Relaxed structures: SiS

A uniaxial stress strained SiS along [100]. Positive strain is tensile. The atoms and the rest of the lattice relaxed, so that the only stress is the imposed one.

SiS (Cmc21), relaxed in rVV10 (VASP):
{"group": "Cmc2_1", "cell": {"a": 3.358, "b": 13.404, "c": 3.971}, "sites": [["S", "4a", 0, 0.347, 0.5121], ["Si", "4a", 0, 0.0493, 0.0032]]}

SiS (Cmc21), +0.75% uniaxial strain along [100], relaxed in rVV10 (VASP):
{"group": "Cmc2_1", "cell": {"a": 3.383, "b": 13.346, "c": 3.972}, "sites": [["S", "4a", 0, 0.347, 0.5065], ["Si", "4a", 0, 0.0494, 0.0088]]}

SiS (Cmc21), +1.5% uniaxial strain along [100], relaxed in rVV10 (VASP):
{"group": "Cmc2_1", "cell": {"a": 3.408, "b": 13.281, "c": 3.972}, "sites": [["S", "4a", 0, 0.3469, 0.5073], ["Si", "4a", 0, 0.0495, 0.008]]}

SiS (Cmc21), +2.25% uniaxial strain along [100], relaxed in rVV10 (VASP):
{"group": "Cmc2_1", "cell": {"a": 3.433, "b": 13.211, "c": 3.973}, "sites": [["S", "4a", 0, 0.3467, 0.507], ["Si", "4a", 0, 0.0497, 0.0083]]}

SiS (Cmc21), +2.25% uniaxial strain along [100], other dimensions held, relaxed in rVV10 (VASP):
{"group": "Cmc2_1", "cell": {"a": 3.433, "b": 13.403, "c": 3.971}, "sites": [["S", "4a", 0, 0.3486, 0.5071], ["Si", "4a", 0, 0.0491, 0.0082]]}
